Relaxed structures: In2NP

In In2NP, every P atom was replaced by As or Sb. Each began in the structure of In2NP, and the atoms and the lattice relaxed within its symmetry.

In2NSb (P3m1), relaxed in PBEsol:
{"group": "P3m1", "cell": {"a": 3.878, "c": 7.203}, "sites": [["In", "1a", 0, 0, 0.5802], ["In", "1c", "2/3", "1/3", 0.9467], ["N", "1a", 0, 0, 0.8788], ["Sb", "1c", "2/3", "1/3", 0.3543]]}

In2NAs (P3m1), held on the lattice of In2NP, relaxed in PBEsol:
{"group": "P3m1", "cell": {"a": 3.817, "c": 6.378}, "sites": [["As", "1c", "2/3", "1/3", 0.3647], ["In", "1a", 0, 0, 0.5505], ["In", "1c", "2/3", "1/3", 0.9602], ["N", "1a", 0, 0, 0.8846]]}
